Computed properties of BaSrNi2Si2 (Imma)

BaSrNi2Si2 was derived from BaNiSi (P4/nmm) by replacing 50% of the Ba by Sr in an ordered pattern.

The DFT code relaxed the cell in r2SCAN, with the DFT code's soft PAW datasets, plane waves to 500 eV, Gaussian smearing of 0.1 eV. A copy was also relaxed with the hybrid HSE06, PBEsol and the machine-learned potential MACE-MPA-0.

Computing times, on virtual CPUs of a shared AMD EPYC server
Method | k-points | One run
r2SCAN | 6×6×6 | 2 min on 1 CPU
PBEsol | 6×6×6 | 80 s on 1 CPU
r2SCAN (second run) | 6×6×6 | 1.8 min on 1 CPU
HSE06 | 6×6×6 | 55 s on 12 CPUs
MACE-MPA-0 | n/a | under 1 s on 1 CPU
One run is the wall time to compute the 12-atom cell from scratch, at fixed geometry with those k-points, plus any analysis of its bands, orbitals and charges, which differs between methods.

The properties listed below are for a state with no moment on Ni. HSE06 tends to make a metal's bands too wide and its moments too large, so a GGA is often nearer to measurement. The density of states is a broadened average over interpolated bands, and can be 20% or more from the value at the Fermi level itself.

{"space_group": "Imma (No. 74)", "abc_angstrom": [5.698, 5.709, 18.637], "angles": [90, 90, 90], "sites": [["Si", "4e", 0, 0.25, 0.3045], ["Si", "4e", 0, 0.75, 0.1908], ["Ni", "8g", 0.25, 0.0039, 0.75], ["Sr", "4e", 0, 0.25, 0.6111], ["Ba", "4e", 0, 0.25, 0.0992]]}

Property | r2SCAN | HSE06 | PBEsol | MACE-MPA-0
Formation energy (eV/atom) | −0.520 | −0.481 | −0.535 | −0.461
Volume per atom (Å³) | 25.26 | 25.29 | 23.93 | 25.55
Bulk modulus (GPa) | n/a | 23 | 27 | 21
Density of states within 0.4 eV of E_F (states/eV per atom) | 0.66 | 0.52 | 0.70 | n/a
Shear modulus (GPa) | n/a | n/a | 18 | 12
Debye temperature from elasticity (K) | n/a | n/a | 227 | 186

It has no band gap in r2SCAN. It has none in HSE06 either.

At 0 K, r2SCAN finds no imaginary vibration at the zone centre.